Monoclinic LiCdBr3 from first principles

LiCdBr3 was modelled from LiCdI3 (C2/m) by replacing I by Br.

r2SCAN+D3(BJ): meta-GGA DFT (VASP), gave the structure
HSE06+D3(BJ): hybrid DFT (VASP), at the r2SCAN+D3(BJ) geometry
rev-vdW-DF2: plane-wave DFT (VASP), relaxed for itself

Computing times, on virtual CPUs of a shared Intel Xeon server
Method | k-points | One run
r2SCAN+D3(BJ) (VASP) | 6×6×2 | not given
r2SCAN+D3(BJ) (GPAW) | 6×6×2 | 10 min on 8 CPUs
rev-vdW-DF2 (VASP) | 6×6×2 | not given
r2SCAN+rVV10 (VASP) | 6×6×2 | not given
ωB97X (VASP) | 3×3×1 | not given
HSE06+D3(BJ) (VASP) | 3×3×1 | not given
One run is the wall time to compute the 10-atom cell from scratch, at fixed geometry with those k-points, plus any analysis of its bands, orbitals and charges, which differs between methods.

The formation energy's elemental references include the Br2 molecule.

Property | r2SCAN+D3(BJ) | HSE06+D3(BJ) | rev-vdW-DF2
Band gap (eV) | 3.36 | 4.05 | 2.59
Formation energy (eV/atom) | −1.429 | n/a | −1.305
Volume per atom (Å³) | 29.00 | n/a | 29.34
Harmonic-mean electron mass (m_e) | 0.394 | n/a | 0.361

In r2SCAN+D3(BJ) the gap is direct; the valence edge is mainly Br p; the conduction edge is mainly Cd s, Br p and Br s. ωB97X typically makes a semiconductor's gap 4.2 eV too wide. The hybrid ωB97X in the program VASP disagrees on the band gap, giving 8.68 eV.

At 0 K, the machine-learned potential PET-MAD-S 1.6+D3(BJ) finds almost no stiffness against one strain.

The crystal is monoclinic (C2/m). Its primitive cell in fractional coordinates:
a, b, c = 6.981, 6.981, 10.902 Å; α, β, γ = 92.91°, 92.91°, 33.14°
Li 0.1586 0.1586 0.3991
Li 0.8414 0.8414 0.6009
Cd 0.4282 0.4282 0.2013
Cd 0.5718 0.5718 0.7987
Br 0.1364 0.1364 0.9345
Br 0.8636 0.8636 0.0655
Br 0.3518 0.3518 0.4202
Br 0.6482 0.6482 0.5798
Br 0.3795 0.3795 0.7505
Br 0.6205 0.6205 0.2495

Li has 5 Br at 2.58 to 2.81 Å; Cd has 4 Br at 2.60 to 2.65 Å.